Relaxed structures: InGa4P2As3

In InGa4P2As3, one Ga atom in 20 (next to 4 As) was replaced by Al, Zn or Pb. All runs used one cell of 50 atoms, in which the atoms and the lattice relaxed.

InGa4P2As3 (I-4m2), relaxed in PBEsol:
{"group": "I-4m2", "cell": {"a": 3.994, "c": 28.377}, "sites": [["As", "2d", 0, 0.5, 0.75], ["As", "4f", 0, 0.5, 0.1502], ["Ga", "4e", 0, 0, 0.2001], ["Ga", "4e", 0, 0, 0.3997], ["In", "2a", 0, 0, 0], ["P", "4f", 0, 0.5, 0.5544]]}

InGa4P2As3 (I-4m2), relaxed in r2SCAN+rVV10:
{"group": "I-4m2", "cell": {"a": 3.989, "c": 28.356}, "sites": [["As", "2d", 0, 0.5, 0.75], ["As", "4f", 0, 0.5, 0.1504], ["Ga", "4e", 0, 0, 0.2002], ["Ga", "4e", 0, 0, 0.3994], ["In", "2a", 0, 0, 0], ["P", "4f", 0, 0.5, 0.5547]]}

InGa4P2As3 (I-4m2), relaxed in r2SCANh:
{"group": "I-4m2", "cell": {"a": 3.996, "c": 28.383}, "sites": [["As", "2d", 0, 0.5, 0.75], ["As", "4f", 0, 0.5, 0.1504], ["Ga", "4e", 0, 0, 0.2002], ["Ga", "4e", 0, 0, 0.3995], ["In", "2a", 0, 0, 0], ["P", "4f", 0, 0.5, 0.5546]]}

Al substituting for Ga (next to 4 As) in InGa4P2As3 (I-4m2), 1 in 20, relaxed in r2SCAN:
50
Lattice="-8.0074 4.0035 0 -4.0037 -8.007 0 6.0055 2.0017 14.227" pbc="T T T"
In -8.007 -4.003 0
In -4.003 -4.004 0
In -8.007 0 0
In -4.004 0 0
In -0.001 0 0
P -4.004 -6.005 1.554
P -8.007 -2.002 1.554
P -4.004 -2.002 1.554
P -8.007 2.002 1.554
P -4.003 2.002 1.554
Ga -2.002 -6.005 2.86
Ga -6.006 -2.002 2.86
Ga -2.002 -2.001 2.86
Ga -6.005 2.001 2.86
Ga -2.002 2.002 2.861
As -6.005 -4.004 4.28
As -2.001 -4.003 4.279
As -6.006 -0.001 4.279
As -2.002 0 4.28
As -6.006 4.004 4.277
Ga -4.002 -4.003 5.694
Ga 0 -4.004 5.696
Ga -4.006 0 5.694
Ga 0.002 0 5.694
Ga -4.006 4.003 5.694
As -8.006 -2.002 7.114
As -4.004 -2.002 7.114
As -0.001 -2.001 7.114
As -4.004 2.002 7.113
As 0 2.002 7.113
Ga -2 -6.006 8.53
Ga -6.005 -2 8.533
Ga -2.002 -2.003 8.533
Ga 2 -2.001 8.53
Al -2.002 2.002 8.531
As -2.002 -4.005 9.947
As -6.005 0.001 9.947
As -2.002 0 9.948
As 2.002 0 9.947
As -2.002 4.003 9.948
Ga -4.004 -4.002 11.368
Ga 0 -4.004 11.366
Ga -4.003 -0.002 11.368
Ga 0 -0.002 11.368
Ga -4.004 4.005 11.368
P -4.004 -2.002 12.675
P 0.001 -2.002 12.674
P -4.004 2.002 12.673
P 0 2.002 12.673
P 4.003 2.002 12.674

Al substituting for Ga (next to 4 As) in InGa4P2As3 (I-4m2), 1 in 20, relaxed in PBEsol:
50
Lattice="-7.9897 3.9946 0 -3.9949 -7.9893 0 5.9923 1.9973 14.1921" pbc="T T T"
In -7.989 -3.994 0
In -3.994 -3.995 0.001
In -7.99 0 0
In -3.996 0 0.001
In -0.001 0 0
P -3.995 -5.992 1.544
P -7.99 -1.997 1.544
P -3.995 -1.997 1.544
P -7.99 1.997 1.544
P -3.995 1.997 1.544
Ga -1.998 -5.991 2.845
Ga -5.993 -1.998 2.845
Ga -1.997 -1.997 2.845
Ga -5.992 1.997 2.845
Ga -1.997 1.997 2.846
As -5.992 -3.995 4.264
As -1.996 -3.994 4.263
As -5.993 -0.001 4.263
As -1.997 0 4.264
As -5.992 3.995 4.261
Ga -3.993 -3.994 5.677
Ga 0 -3.995 5.679
Ga -3.997 -0.001 5.677
Ga 0.002 0 5.677
Ga -3.997 3.995 5.677
As -7.988 -1.998 7.096
As -3.995 -1.997 7.096
As -0.002 -1.997 7.096
As -3.998 1.997 7.094
As 0.003 1.997 7.094
Ga -1.995 -5.993 8.512
Ga -5.991 -1.996 8.515
Ga -1.998 -1.999 8.515
Ga 1.995 -1.997 8.512
Al -1.997 1.997 8.512
As -1.998 -3.996 9.928
As -5.992 0.001 9.928
As -1.997 -0.002 9.931
As 1.997 0 9.929
As -1.997 3.996 9.931
Ga -3.995 -3.993 11.348
Ga 0 -3.995 11.346
Ga -3.995 -0.002 11.348
Ga 0 -0.002 11.348
Ga 3.994 0.002 11.348
P 0.001 -1.998 12.649
P -3.995 1.997 12.648
P 0 1.997 12.648
P 3.994 1.998 12.649
P -3.995 -1.997 12.651

Al substituting for Ga (next to 4 As) in InGa4P2As3 (I-4m2), 1 in 20, relaxed in r2SCANh:
50
Lattice="-7.994 3.9968 0 -3.997 -7.9936 0 5.9955 1.9984 14.1936" pbc="T T T"
In -7.993 -3.997 0
In -3.996 -3.997 0
In -7.994 0 0
In -3.998 0 0
In -0.001 0 0
P -3.997 -5.995 1.549
P -7.994 -1.998 1.549
P -3.997 -1.998 1.549
P -7.994 1.998 1.549
P -3.997 1.998 1.549
Ga -1.999 -5.995 2.854
Ga -5.996 -1.999 2.854
Ga -1.998 -1.998 2.854
Ga -5.995 1.998 2.854
Ga -1.998 1.998 2.854
As -5.995 -3.997 4.27
As -1.998 -3.996 4.269
As -5.996 -0.001 4.269
As -1.999 0 4.27
As -5.995 3.997 4.268
Ga -3.995 -3.997 5.681
Ga 0 -3.997 5.683
Ga -3.999 0 5.681
Ga 0.002 0 5.68
Ga -3.999 3.997 5.68
As -7.992 -1.999 7.097
As -3.997 -1.998 7.097
As -0.002 -1.998 7.097
As -3.998 1.998 7.096
As 0.001 1.998 7.096
Ga -1.997 -5.996 8.51
Ga -5.995 -1.997 8.513
Ga -1.999 -2 8.513
Ga 1.997 -1.998 8.51
Al -1.998 1.998 8.511
As -1.999 -3.998 9.924
As -5.995 0.001 9.924
As -1.998 0 9.925
As 1.998 0 9.924
As -1.999 3.997 9.925
Ga -3.997 -3.995 11.341
Ga 0 -3.997 11.339
Ga -3.997 -0.002 11.341
Ga 0 -0.002 11.341
Ga -3.997 3.999 11.341
P -3.997 -1.998 12.647
P 0.001 -1.999 12.646
P -3.997 1.999 12.645
P 0 1.998 12.645
P 3.996 1.999 12.646

Al substituting for Ga (next to 4 As) in InGa4P2As3 (I-4m2), 1 in 20, relaxed in HSE06:
50
Lattice="-8.027 4.0133 0 -4.0135 -8.0267 0 6.0202 2.0067 14.2435" pbc="T T T"
In -8.027 -4.013 0
In -4.013 -4.013 0
In -8.027 0 0
In -4.014 0 0
In 0 0 0
P -4.014 -6.02 1.546
P -8.027 -2.007 1.546
P -4.013 -2.007 1.546
P -8.027 2.007 1.546
P -4.013 2.007 1.546
Ga -2.007 -6.02 2.857
Ga -6.02 -2.007 2.857
Ga -2.007 -2.006 2.857
Ga -6.02 2.006 2.857
Ga -2.007 2.007 2.857
As -6.02 -4.014 4.28
As -2.006 -4.013 4.279
As -6.021 -0.001 4.279
As -2.007 0 4.28
As -6.02 4.013 4.279
Ga -4.012 -4.013 5.699
Ga 0 -4.013 5.7
Ga -4.015 0 5.699
Ga 0.001 0 5.699
Ga -4.015 4.013 5.699
As -8.026 -2.007 7.122
As -4.013 -2.007 7.122
As -0.001 -2.006 7.122
As -4.012 2.007 7.123
As -0.002 2.007 7.123
Ga -2.006 -6.02 8.543
Ga -6.02 -2.006 8.545
Ga -2.007 -2.007 8.545
Ga 2.006 -2.007 8.543
Al -2.007 2.007 8.543
As -2.007 -4.014 9.964
As -6.02 0.001 9.964
As -2.007 0.002 9.963
As 2.007 0 9.964
As -2.007 4.011 9.963
Ga -4.014 -4.012 11.387
Ga 0 -4.013 11.386
Ga -4.013 -0.001 11.387
Ga 0 -0.001 11.387
Ga -4.013 4.014 11.387
P -4.013 -2.007 12.698
P 0.001 -2.007 12.698
P -4.013 2.007 12.697
P 0 2.007 12.697
P 4.013 2.007 12.698

Zn substituting for Ga (next to 4 As) in InGa4P2As3 (I-4m2), 1 in 20, relaxed in r2SCAN:
50
Lattice="-7.9875 4.0043 0 -3.9937 -8.0085 0 5.9906 2.0021 14.2341" pbc="T T T"
In -7.985 -4.006 0.001
In -0.002 0.002 0.001
P -3.995 -6.005 1.556
P -7.987 -2.001 1.551
P -3.994 -2.002 1.553
P -7.988 2.001 1.551
P -3.993 2.001 1.556
Ga -1.996 -6.005 2.861
Ga -5.992 -2.009 2.864
Ga -1.995 -1.996 2.864
Ga -5.992 2.001 2.861
Ga -1.997 2.002 2.87
As -5.988 -4.005 4.292
As -1.994 -4 4.279
As -5.994 -0.005 4.279
As -1.999 0.001 4.292
As -5.991 4.004 4.274
Ga -3.982 -4.023 5.714
Ga 0 -4.004 5.707
Ga -4.005 0.019 5.714
Ga 0.009 0.021 5.709
Ga -4.003 3.983 5.709
As -7.974 -2.008 7.118
As -3.994 -2.002 7.117
As -0.013 -1.996 7.118
As -3.979 2.003 7.123
As -0.014 2.002 7.123
Ga -5.981 2.01 8.516
Zn -1.997 2.002 8.541
Ga 1.988 1.995 8.516
Ga -5.983 -2.009 8.566
Ga -2.004 -1.995 8.566
As -2.004 -4.019 9.946
As -5.984 0.014 9.946
As -1.998 0.014 9.935
As 1.997 0 9.946
As -1.996 3.99 9.935
Ga -4.017 -3.995 11.368
Ga 0 -4.004 11.37
Ga -3.971 -0.009 11.368
Ga -0.02 -0.013 11.361
Ga -3.973 4.017 11.361
P -3.994 -2.002 12.687
P 0.005 -2.007 12.681
P -3.991 2.006 12.667
P -0.002 1.999 12.667
P 3.988 2.007 12.681
In 2.006 -2.003 14.232
In -1.997 2.002 14.227
In 1.988 2.003 14.232

Zn substituting for Ga (next to 4 As) in InGa4P2As3 (I-4m2), 1 in 20, relaxed in PBEsol:
50
Lattice="-7.9662 3.9948 0 -3.9831 -7.9896 0 5.9746 1.9974 14.1976" pbc="T T T"
In -7.964 -3.997 0.002
In -0.002 0.002 0.002
P -3.984 -5.991 1.546
P -7.965 -1.996 1.541
P -3.983 -1.997 1.543
P -7.967 1.996 1.541
P -3.982 1.996 1.546
Ga -1.991 -5.991 2.846
Ga -5.976 -2.004 2.849
Ga -1.99 -1.991 2.849
Ga -5.976 1.996 2.846
Ga -1.992 1.997 2.857
As -5.972 -3.995 4.277
As -1.989 -3.99 4.263
As -5.977 -0.005 4.263
As -1.994 0 4.277
As -5.975 3.995 4.259
Ga -3.971 -4.014 5.698
Ga 0 -3.995 5.691
Ga -3.995 0.019 5.698
Ga 0.009 0.022 5.692
Ga -3.992 3.973 5.692
As -7.952 -2.004 7.1
As -3.983 -1.997 7.098
As -0.014 -1.991 7.1
As -3.961 1.998 7.111
As -0.022 1.997 7.111
Ga -5.966 -2.005 8.548
Ga -2 -1.99 8.548
Ga -5.965 2.006 8.495
Zn -1.992 1.997 8.521
Ga 1.982 1.989 8.495
As -1.999 -4.01 9.925
As -5.967 0.015 9.925
As -1.992 0.022 9.909
As 1.992 0 9.926
As -1.991 3.973 9.909
Ga -4.007 -3.986 11.346
Ga 0 -3.995 11.348
Ga -3.959 -0.009 11.346
Ga -0.021 -0.013 11.339
Ga -3.962 4.008 11.339
P -3.981 2.001 12.639
P -0.002 1.994 12.639
P -3.983 -1.997 12.659
P 0.005 -2.002 12.653
P 3.978 2.002 12.653
In 2 -1.999 14.196
In -1.992 1.997 14.19
In 1.983 1.999 14.196

Zn substituting for Ga (next to 4 As) in InGa4P2As3 (I-4m2), 1 in 20, relaxed in HSE06:
50
Lattice="-8.0076 4.0137 0 -4.0035 -8.0269 0 6.0056 2.0066 14.2686" pbc="T T T"
In -8.004 -4.015 0.003
In -3.995 -4.015 -0.001
In -4.013 0.002 -0.001
In -0.003 0.002 0.003
P -8.006 -2.005 1.545
P -4.004 -2.007 1.548
P -8.009 2.006 1.545
P -4.005 -6.018 1.551
P -4.002 2.005 1.551
Ga -2.001 -6.018 2.86
Ga -6.007 -2.013 2.863
Ga -2 -2 2.863
Ga -6.006 2.005 2.86
Ga -2.002 2.007 2.871
As -6.003 -4.014 4.296
As -1.998 -4.008 4.282
As -6.01 -0.005 4.282
As -2.004 0 4.296
As -6.006 4.014 4.275
Ga -3.991 -4.031 5.723
Ga 0 -4.013 5.718
Ga -4.016 0.017 5.723
Ga 0.011 0.02 5.717
Ga -4.015 3.994 5.717
As -7.994 -2.012 7.134
As -4.004 -2.007 7.133
As -0.014 -2.001 7.134
As -3.996 2.008 7.133
As -0.008 2.006 7.133
Ga -5.997 2.015 8.54
Ga 1.993 1.999 8.54
Ga -5.998 -2.012 8.589
Ga -2.009 -2.001 8.589
Zn -2.002 2.007 8.565
As -2.009 -4.029 9.976
As -5.999 0.016 9.976
As -2.002 0.007 9.97
As 2.002 0 9.976
As -2.002 4.006 9.97
Ga -4.026 -4.003 11.405
Ga 0 -4.013 11.405
Ga -3.981 -0.01 11.405
Ga -0.02 -0.015 11.399
Ga -3.984 4.028 11.399
P -4.004 -2.007 12.73
P 0.006 -2.013 12.723
P -4.002 2.01 12.707
P -0.002 2.003 12.707
P 3.997 2.013 12.723
In -2.002 2.007 14.261

Pb substituting for Ga (next to 4 As) in InGa4P2As3 (I-4m2), 1 in 20, relaxed in r2SCAN (doubtful: the k-mesh, or the interpolation on it, may be too coarse):
50
Lattice="-8.0712 4.0282 0 -4.0352 -8.0557 0 6.0532 2.0137 14.3182" pbc="T T T"
In -8.059 -4.022 0.019
In -4.024 -4.033 0.018
In -8.071 0 0.003
In -4.047 0.005 0.018
In -0.012 -0.006 0.019
P -4.042 -6.042 1.565
P -8.074 -2.009 1.559
P -4.035 -2.014 1.565
P -8.068 2.01 1.559
P -4.029 2.015 1.565
Ga -2.027 -6.034 2.854
Ga -6.062 -2.021 2.86
Ga -2.009 -2.006 2.86
Ga -6.044 2.006 2.854
Ga -2.018 2.014 2.873
As -6.052 -4.031 4.298
As -1.999 -4.013 4.275
As -6.072 -0.015 4.275
As -2.019 0.003 4.298
As -6.053 4.028 4.251
Ga -8.093 -3.993 5.676
Ga -4.008 -3.993 5.676
Ga -8.071 0 5.72
Ga -4.063 -0.035 5.676
Ga 0.022 -0.035 5.676
As -4.246 2.016 7.014
As 0.21 2.012 7.014
As -8.038 -2.014 7.153
As -4.035 -2.014 7.154
As -0.033 -2.014 7.153
Ga -1.952 -6.053 8.596
Ga -2.033 -2.069 8.579
Ga -6.038 -1.959 8.579
Ga 1.953 -2.003 8.596
Pb -2.018 2.014 8.572
As -2.016 -4.054 10.021
As -6.055 0.026 10.021
As 2.018 0 10.02
As -2.021 -0.192 10.157
As -2.015 4.22 10.157
Ga -4.001 -4.009 11.495
Ga 0 -4.028 11.455
Ga -4.07 -0.018 11.495
Ga 0.033 -0.026 11.493
Ga 4.002 0.026 11.493
P -4.035 -2.014 12.814
P 0.018 -2.032 12.79
P -4.033 2.018 12.767
P -0.002 2.01 12.767
P 4.018 2.032 12.79

Pb substituting for Ga (next to 4 As) in InGa4P2As3 (I-4m2), 1 in 20, relaxed in PBEsol (doubtful: the k-mesh, or the interpolation on it, may be too coarse):
50
Lattice="-8.052 4.0185 0 -4.0259 -8.0367 0 6.0389 2.0091 14.2834" pbc="T T T"
In -8.041 -4.012 0.018
In -4.017 -4.023 0.018
In -8.052 0 0.005
In -4.035 0.005 0.018
In -0.011 -0.006 0.018
P -4.032 -6.029 1.555
P -8.056 -2.005 1.551
P -4.026 -2.009 1.555
P -8.048 2.005 1.551
P -4.02 2.011 1.555
Ga -2.022 -6.02 2.841
Ga -6.046 -2.015 2.845
Ga -2.006 -2.003 2.845
Ga -6.03 2.002 2.841
Ga -2.013 2.009 2.855
As -6.039 4.018 4.242
As -6.039 -4.021 4.279
As -1.996 -4.006 4.262
As -6.056 -0.012 4.262
As -2.013 0.002 4.279
Ga -8.07 -3.98 5.661
Ga -4.004 -3.98 5.659
Ga -8.052 0 5.702
Ga -4.048 -0.038 5.659
Ga 0.018 -0.038 5.661
As -4.225 2.01 7.002
As 0.199 2.008 7.002
As -8.026 -2.007 7.135
As -4.026 -2.009 7.136
As -0.026 -2.011 7.135
Ga -1.953 -6.036 8.584
Ga -2.025 -2.062 8.554
Ga -6.027 -1.956 8.554
Ga 1.953 -2.001 8.584
Pb -2.013 2.009 8.557
As -2.01 -4.039 10.003
As -6.042 0.02 10.003
As 2.013 0 10.002
As -2.015 -0.185 10.133
As -2.011 4.204 10.133
Ga 0 -4.018 11.435
Ga -3.989 -4.003 11.473
Ga -4.063 -0.015 11.473
Ga 0.036 -0.021 11.474
Ga 3.99 0.021 11.474
P -4.024 2.012 12.744
P -0.002 2.007 12.744
P -4.026 -2.009 12.782
P 0.015 -2.025 12.762
P 4.011 2.025 12.762

Pb substituting for Ga (next to 4 As) in InGa4P2As3 (I-4m2), 1 in 20, relaxed in r2SCAN+rVV10 (doubtful: the k-mesh, or the interpolation on it, may be too coarse):
50
Lattice="-8.0422 4.0132 0 -4.0207 -8.0257 0 6.0315 2.0062 14.2677" pbc="T T T"
In -8.029 -4.007 0.019
In -4.009 -4.018 0.018
In -8.042 0 0.003
In -4.033 0.005 0.018
In -0.013 -0.006 0.019
P -4.028 -6.02 1.561
P -8.046 -2.002 1.555
P -4.021 -2.006 1.561
P -8.039 2.003 1.555
P -4.014 2.007 1.561
Ga -2.02 -6.011 2.845
Ga -6.022 1.999 2.845
Ga -6.04 -2.015 2.851
Ga -2.002 -1.998 2.851
Ga -2.011 2.007 2.864
As -6.032 4.013 4.237
As -6.03 -4.016 4.284
As -1.992 -3.998 4.261
As -6.05 -0.015 4.261
As -2.012 0.003 4.284
Ga -8.064 -3.977 5.657
Ga -3.994 -3.977 5.657
Ga -8.042 0 5.7
Ga -4.048 -0.035 5.657
Ga 0.022 -0.036 5.657
As -4.233 2.009 6.989
As 0.212 2.005 6.989
As -8.009 -2.006 7.128
As -4.021 -2.006 7.129
As -0.033 -2.006 7.128
Ga -2.026 -2.06 8.548
Ga -6.016 -1.952 8.548
Pb -2.011 2.007 8.539
Ga -1.945 -6.03 8.567
Ga 1.945 -1.995 8.567
As -2.009 -4.039 9.985
As -6.033 0.026 9.985
As 2.011 0 9.984
As -2.014 -0.191 10.121
As -2.008 4.204 10.121
Ga 0 -4.013 11.413
Ga -3.986 -3.995 11.453
Ga -4.056 -0.018 11.453
Ga 0.034 -0.025 11.452
Ga 3.987 0.025 11.452
P 0.018 -2.025 12.743
P -4.019 2.01 12.72
P -0.002 2.003 12.72
P 4.003 2.024 12.743
P -4.021 -2.006 12.767

Pb substituting for Ga (next to 4 As) in InGa4P2As3 (I-4m2), 1 in 20, relaxed in HSE06:
50
Lattice="-8.0791 4.0361 0 -4.0392 -8.0715 0 6.0592 2.0177 14.3303" pbc="T T T"
In -8.065 -4.029 0.019
In -4.025 -4.042 0.018
In -8.079 0 0.001
In -4.054 0.006 0.018
In -0.014 -0.006 0.019
P -4.047 -6.054 1.557
P -8.082 -2.014 1.55
P -4.039 -2.018 1.556
P -8.076 2.014 1.55
P -4.032 2.018 1.557
Ga -2.03 -6.045 2.851
Ga -6.069 -2.028 2.857
Ga -2.01 -2.008 2.857
Ga -6.049 2.009 2.851
Ga -2.02 2.018 2.874
As -6.059 4.036 4.245
As -6.057 -4.038 4.3
As -1.998 -4.018 4.271
As -6.08 -0.017 4.271
As -2.022 0.002 4.3
Ga -8.106 -4.003 5.681
Ga -4.006 -4.003 5.681
Ga -8.079 0 5.726
Ga -4.073 -0.032 5.681
Ga 0.027 -0.033 5.681
As -4.26 2.02 7.011
As 0.22 2.016 7.011
As -8.042 -2.019 7.16
As -4.039 -2.018 7.161
As -0.037 -2.017 7.16
Ga -1.955 -6.067 8.602
Ga -2.037 -2.075 8.596
Ga -6.042 -1.961 8.596
Ga 1.956 -2.004 8.602
Pb -2.02 2.018 8.579
As -2.021 -4.067 10.035
As -6.058 0.032 10.035
As 2.02 0 10.033
As -2.023 -0.199 10.174
As -2.017 4.235 10.174
Ga -4.01 -4.013 11.511
Ga 0 -4.036 11.467
Ga -4.069 -0.022 11.511
Ga 0.029 -0.032 11.507
Ga 4.01 0.031 11.507
P -4.039 -2.018 12.838
P 0.021 -2.039 12.811
P -4.037 2.023 12.783
P -0.003 2.013 12.783
P 4.019 2.039 12.811
